MnFe7N2 (P4/mmm)

The starting structure is that of Fe4N (Pm-3m), with 1/8 of the Fe replaced by Mn in one ordered arrangement.

Method
The geometry is from PBE (420 eV cutoff) under symmetry constraints. Single-point runs followed with the hybrid HSE06 and r2SCAN. Values from the machine-learned potential SevenNet-l3i5 follow a separate relaxation.

Computing times, on virtual CPUs of a shared Intel Xeon (Granite Rapids) server
Method | k-points | One run
PBE | 8×8×4 | 90 s on 4 CPUs
r2SCAN | 8×8×4 | 2.9 min on 2 CPUs
HSE06 | 4×4×2 | 3.7 min on 6 CPUs
SevenNet-l3i5 | n/a | under 1 s on 1 CPU
One run is the wall time to compute the 10-atom cell from scratch, at fixed geometry with those k-points, plus any analysis of its bands, orbitals and charges, which differs between methods.

The density of states is a broadened average over interpolated bands, and can be 20% or more from the value at the Fermi level itself. The formation energy's elemental references include antiferromagnetic fcc Mn. The spins were started parallel, and another order may lie lower.

Structure
The crystal is tetragonal (P4/mmm). Its primitive cell in extended XYZ format, in Å:
10
Lattice="3.8095 0 0 0 3.8095 0 0 0 7.5765" pbc="T T T"
N 1.905 1.905 1.89
N 1.905 1.905 5.687
Mn 0 0 0
Fe 1.905 1.905 0
Fe 1.905 0 1.953
Fe 0 1.905 1.953
Fe 1.905 1.905 3.788
Fe 1.905 0 5.624
Fe 0 1.905 5.624
Fe 0 0 3.788

Stability
At 0 K, SevenNet-l3i5 finds it unstable, with imaginary vibration at the zone centre (down to 63i cm⁻¹).

Properties
Property | Method and value
Formation energy (eV/atom) | PBE gives −0.018, SevenNet-l3i5 gives −0.058
Spin moment per atom (μB) | PBE gives 2.05, HSE06 gives 2.37, r2SCAN gives 2.25
Volume per atom (Å³) | PBE gives 11.00, SevenNet-l3i5 gives 10.12
Density of states at E_F (states/eV per atom) | PBE gives 0.97, r2SCAN gives 0.54

It has no band gap in PBE, and the states at the Fermi level are mainly Fe d.